Computed properties of SrAg2Se2 (I4/mmm)

SrAg2Se2 was derived from SrAg2Te2 (I4/mmm) by replacing Te by Se.

Structure relaxed by HSE06 in the program VASP. Also run on that structure: r2SCAN+D3(BJ) (GPAW). Relaxed separately: r2SCAN (VASP) and the machine-learned potential PET-OMAD-S+D3(BJ).

Computing times, on virtual CPUs of a shared Intel Xeon server
Method | k-points | One run
HSE06 (VASP) | 4×4×4 | not given
r2SCAN (VASP) | 6×6×6 | not given
r2SCAN+D3(BJ) (GPAW) | 6×6×6 | 5.3 min on 2 CPUs
MN15-L (VASP) | 6×6×6 | not given
PBE0 (VASP) | 3×3×3 | not given
PET-OMAD-S+D3(BJ) | n/a | under 1 s on 1 CPU
One run is the wall time to compute the 5-atom cell from scratch, at fixed geometry with those k-points, plus any analysis of its bands, orbitals and charges, which differs between methods. Semilocal runs correct the energies, forces and stresses of HSE06 (VASP) for a coarse k-mesh, and a single run's time leaves them out.

The HSE06 k-mesh is coarse, which can put its gap about 0.05 eV off.

Property | Method and value
Band gap (eV) | HSE06 gives 1.23, r2SCAN gives 0.86, r2SCAN+D3(BJ) gives 0.84
Formation energy (eV/atom) | HSE06 gives −0.941, r2SCAN gives −0.953, PET-OMAD-S+D3(BJ) gives −0.818
Volume per atom (Å³) | HSE06 gives 23.74, r2SCAN gives 23.62, PET-OMAD-S+D3(BJ) gives 21.43
Bulk modulus (GPa) | PET-OMAD-S+D3(BJ) gives 59
Harmonic-mean electron mass (m_e) | r2SCAN gives 0.134
Harmonic-mean hole mass (m_e) | r2SCAN gives 0.82
Shear modulus (GPa) | PET-OMAD-S+D3(BJ) gives 27
Debye temperature from elasticity (K) | PET-OMAD-S+D3(BJ) gives 231

In HSE06 the gap is indirect; the conduction edge is mainly Se s and Ag s. All-electron LDA in the program FLEUR disagrees on the band gap, giving 0.14 eV. PBE0 typically makes a semiconductor's gap 0.5 eV too wide. The hybrid PBE0 in the program VASP disagrees on the band gap, giving 1.92 eV.

At 0 K, PBEsol in the program Quantum ESPRESSO finds no imaginary vibration at the zone centre.

{"space_group": "I4/mmm (No. 139)", "abc_angstrom": [4.092, 4.092, 14.18], "angles": [90, 90, 90], "sites": [["Sr", "2a", 0, 0, 0], ["Ag", "4d", 0, 0.5, 0.25], ["Se", "4e", 0, 0, 0.383]]}